Computed properties of GaB2N2As (Cm)

The starting structure is that of BN (F-43m), with 1/3 of the B replaced by Ga and 1/3 of the N replaced by As in one ordered arrangement.

How was it computed?
LDA: plane-wave DFT (VASP), gave the structure
PBE0@PBE: hybrid DFT (GPAW), at the LDA geometry
PET-MAD-S 1.6+D3(BJ): machine-learned potential, relaxed for itself

Computing times, on virtual CPUs of a shared server
Method | k-points | One run
LDA (VASP) | 10×10×7 | not given
PBE0@PBE (GPAW) | 5×5×4 | 2.7 min on 2 CPUs
PET-MAD-S 1.6+D3(BJ) | n/a | under 1 s on 1 CPU
One run is the wall time to compute the 6-atom cell from scratch, at fixed geometry with those k-points, plus any analysis of its bands, orbitals and charges, which differs between methods.

The PBE0@PBE k-mesh misses a band edge, which was reached by a step of 0.62 eV along the LDA bands.

What does the calculation predict?
Property | Method and value
Band gap (eV) | LDA gives 0.14, PBE0@PBE gives 1.65
Formation energy (eV/atom) | LDA gives −0.394, PET-MAD-S 1.6+D3(BJ) gives −0.268
Volume per atom (Å³) | LDA gives 9.81, PET-MAD-S 1.6+D3(BJ) gives 9.93
Highest TO phonon at Γ (cm⁻¹) | LDA gives 908, PET-MAD-S 1.6+D3(BJ) gives 900

What is known of its stability?
At 0 K, LDA finds it unstable against strain.

Where are the atoms?
The crystal is monoclinic, Cm (No. 8), with a = 9.775 Å, b = 3.019 Å, c = 4.387 Å, β = 114.6°. Its sites are B 2a (0.998, 0, 0.070), 2a (0.312, 0, 0.290); N 2a (0.846, 0, 0.127), 2a (0.167, 0, 0.350); Ga 2a (0.693, 0, 0.651); As 2a (0.484, 0, 0.762). Ga has 1 As at 2.29 and 3 N at 1.95 to 2.00 Å.